Relaxed structures: MnPt5

One point defect at a time was put into MnPt5: Pt-on-Mn antisite; Mn-on-Pt antisite (site 3 of 3). The perfect cell has 36 atoms. Its lattice was held, and the atoms relaxed.

MnPt5 (C2/m), spin-polarized, relaxed in PBEsol:
{"group": "C2/m", "cell": {"a": 4.765, "b": 8.288, "c": 4.747, "beta": 109.59}, "sites": [["Mn", "2a", 0, 0, 0], ["Pt", "2d", 0, 0.5, 0.5], ["Pt", "4g", 0, 0.3346, 0], ["Pt", "4h", 0, 0.1648, 0.5]]}

A neutral Pt-on-Mn antisite in MnPt5 (C2/m), 36-atom cell, spin-polarized, relaxed in PBEsol:
{"group": "C2/m", "cell": {"a": 14.266, "b": 8.288, "c": 9.495, "beta": 109.24}, "sites": [["Mn", "2c", 0, 0, 0.5], ["Mn", "4i", 0.1664, 0.5, 0.1667], ["Mn", "4i", 0.1669, 0.5, 0.6669], ["Pt", "2a", 0, 0, 0], ["Pt", "4g", 0, 0.3377, 0], ["Pt", "4h", 0, 0.3335, 0.5], ["Pt", "4i", 0.0003, 0.5, 0.2519], ["Pt", "4i", 0.1664, 0, 0.4166], ["Pt", "4i", 0.1697, 0, 0.9158], ["Pt", "8j", 0.0006, 0.1655, 0.7469], ["Pt", "8j", 0.1657, 0.3351, 0.9163], ["Pt", "8j", 0.1668, 0.3356, 0.4178], ["Pt", "8j", 0.1678, 0.1666, 0.1677], ["Pt", "8j", 0.1683, 0.166, 0.6672]]}

A neutral Pt-on-Mn antisite in MnPt5 (C2/m), 36-atom cell, spin-polarized, relaxed in r2SCAN:
{"group": "C2/m", "cell": {"a": 14.357, "b": 8.376, "c": 9.58, "beta": 109.0}, "sites": [["Mn", "2c", 0, 0, 0.5], ["Mn", "4i", 0.1657, 0.5, 0.1668], ["Mn", "4i", 0.167, 0.5, 0.667], ["Pt", "2a", 0, 0, 0], ["Pt", "4g", 0, 0.3385, 0], ["Pt", "4h", 0, 0.3329, 0.5], ["Pt", "4i", 0.0002, 0.5, 0.2526], ["Pt", "4i", 0.1662, 0, 0.4168], ["Pt", "4i", 0.17, 0, 0.9161], ["Pt", "8j", 0.001, 0.1661, 0.7474], ["Pt", "8j", 0.1657, 0.3342, 0.9165], ["Pt", "8j", 0.1666, 0.3343, 0.4181], ["Pt", "8j", 0.167, 0.1654, 0.1669], ["Pt", "8j", 0.1695, 0.1657, 0.6684]]}

A neutral Mn-on-Pt antisite (site 3 of 3) in MnPt5 (C2/m), 36-atom cell, spin-polarized, relaxed in PBEsol:
36
Lattice="5.5691 -4.1441 4.4569 5.5691 4.1441 4.4569 -3.158 0 8.9544" pbc="T T T"
Pt 1.595 -0.027 2.232
Pt 5.551 -1.369 4.462
Mn -1.571 -0.001 4.478
Mn 3.193 -0.004 4.463
Pt 0.825 1.359 4.46
Pt 5.594 1.364 4.48
Mn 5.564 4.141 4.458
Pt 4.796 -2.772 6.697
Pt 2.397 -1.371 6.689
Pt 7.161 -1.29 6.694
Pt 0.015 0.004 6.709
Pt 4.813 0.025 6.715
Pt 2.408 1.361 6.698
Mn 7.175 1.416 6.651
Pt 4.799 2.77 6.689
Pt 3.995 -1.376 8.933
Pt 8.768 -1.369 8.917
Mn 1.603 0.002 8.941
Pt 3.99 1.375 8.935
Pt 8.718 1.362 8.889
Pt 6.383 2.735 8.894
Mn 6.359 -0.028 8.965
Pt -0.797 1.372 8.963
Pt 3.19 -2.783 11.178
Pt 0.805 -1.373 11.183
Pt 5.584 -1.379 11.173
Pt 3.206 0.003 11.18
Pt 7.966 0.004 11.157
Pt 0.799 1.372 11.178
Pt 5.585 1.371 11.168
Pt 3.203 2.773 11.179
Pt 7.175 -1.373 13.402
Mn 4.793 -0.008 13.4
Pt 7.178 1.378 13.396
Pt 4.776 2.746 13.429
Pt 6.357 0.021 15.619

A neutral Mn-on-Pt antisite (site 3 of 3) in MnPt5 (C2/m), 36-atom cell, spin-polarized, relaxed in r2SCAN:
36
Lattice="5.6122 -4.1879 4.4761 5.6122 4.1879 4.4761 -3.2095 0 9.0268" pbc="T T T"
Pt 1.604 -0.026 2.244
Pt 5.601 -1.374 4.483
Mn -1.596 0.001 4.513
Mn 3.214 -0.004 4.487
Pt 0.823 1.368 4.49
Mn 5.607 4.184 4.48
Pt 4.831 -2.789 6.741
Pt 2.396 -1.397 6.738
Pt 7.215 -1.313 6.724
Pt 4.837 0.02 6.748
Pt 2.415 1.383 6.736
Mn 7.222 1.442 6.7
Pt 4.814 2.795 6.725
Pt 0 0.011 6.757
Pt 8.79 1.375 8.946
Pt 6.429 2.771 8.946
Pt 4.005 -1.387 8.989
Pt 8.827 -1.372 8.958
Mn 1.596 0.002 9.003
Mn 6.395 -0.036 9.02
Pt -0.827 1.375 9.03
Pt 4.013 1.383 8.983
Pt 5.61 -1.406 11.239
Pt 3.215 0.008 11.25
Pt 8.009 0.008 11.221
Pt 0.777 1.399 11.249
Pt 5.613 1.4 11.235
Pt 3.217 2.791 11.248
Pt 3.194 -2.805 11.257
Pt 0.797 -1.393 11.264
Pt 7.218 -1.385 13.481
Mn 4.818 -0.023 13.465
Pt 2.422 1.377 13.517
Pt 7.209 1.385 13.485
Pt 4.787 2.779 13.512
Pt 6.389 0.017 15.721
